Computed properties of Li3ReH6 (Fm-3m)

This crystal was built from K3ReH6 (Fm-3m) by replacing K by Cs, then replacing Cs by Li.

The geometry is from r2SCAN (VASP, 520 eV cutoff) under symmetry constraints. Values from the machine-learned potential PET-OMat-S follow a separate relaxation.

Computing times, on virtual CPUs of a shared Intel Xeon server
Method | k-points | One run
r2SCAN (VASP) | 7×7×7 | not given
r2SCAN (GPAW) | 7×7×7 | 90 s on 2 CPUs
SCAN (VASP) | 7×7×7 | not given
SCAN+rVV10 (VASP) | 7×7×7 | not given
PET-OMat-S | n/a | under 1 s on 1 CPU
One run is the wall time to compute the 10-atom cell from scratch, at fixed geometry with those k-points, plus any analysis of its bands, orbitals and charges, which differs between methods.

A machine-learned potential finds that this structure, once disturbed, distorts and gains at least 169 meV per atom. r2SCAN tends to overstate a metal's moments. The density of states is a broadened average over interpolated bands, and can be 20% or more from the value at the Fermi level itself. Bulk Li3ReH6 was computed with parallel spins. At its relaxed geometry under PBEsol, one antiparallel start ends about 115 meV per magnetic atom higher, and no other order was tried. That test may not hold for r2SCAN, which finds much larger moments.

Cubic, Fm-3m (No. 225), with a = 7.058 Å
H 24e (0, 0, 0.254)
Li 4a (0, 0, 0), 8c (1/4, 1/4, 1/4)
Re 4b (0, 0, 1/2)

Method | Formation energy (eV/atom) | Spin moment per atom (μB) | Volume per atom (Å³) | Density of states at E_F (states/eV per atom)
r2SCAN | −0.123 | 0.20 | 8.79 | 0.31
PET-OMat-S | −0.084 | n/a | 9.11 | n/a

It has no band gap in r2SCAN, and the states at the Fermi level are mainly Re d.

At 0 K, PET-OMat-S finds it unstable, with imaginary vibration at the zone centre (down to 418i cm⁻¹).